Relaxed structures: MnFePtNi5

The Mn and Fe atoms of MnFePtNi5 were arranged in different patterns on the sites that they share. All patterns used one cell of 16 atoms with 4 of these sites, and the atoms and the lattice relaxed.

MnFePtNi5 (Amm2), spin-polarized, relaxed in PBE (VASP):
{"group": "Amm2", "cell": {"a": 3.618, "b": 7.272, "c": 7.278}, "sites": [["Fe", "2a", 0, 0, 0.489], ["Mn", "2a", 0, 0, 0.0089], ["Ni", "2b", 0.5, 0, 0.2536], ["Ni", "4d", 0, 0.2435, 0.251], ["Ni", "4e", 0.5, 0.2479, 0.4994], ["Pt", "2b", 0.5, 0, 0.7476]]}
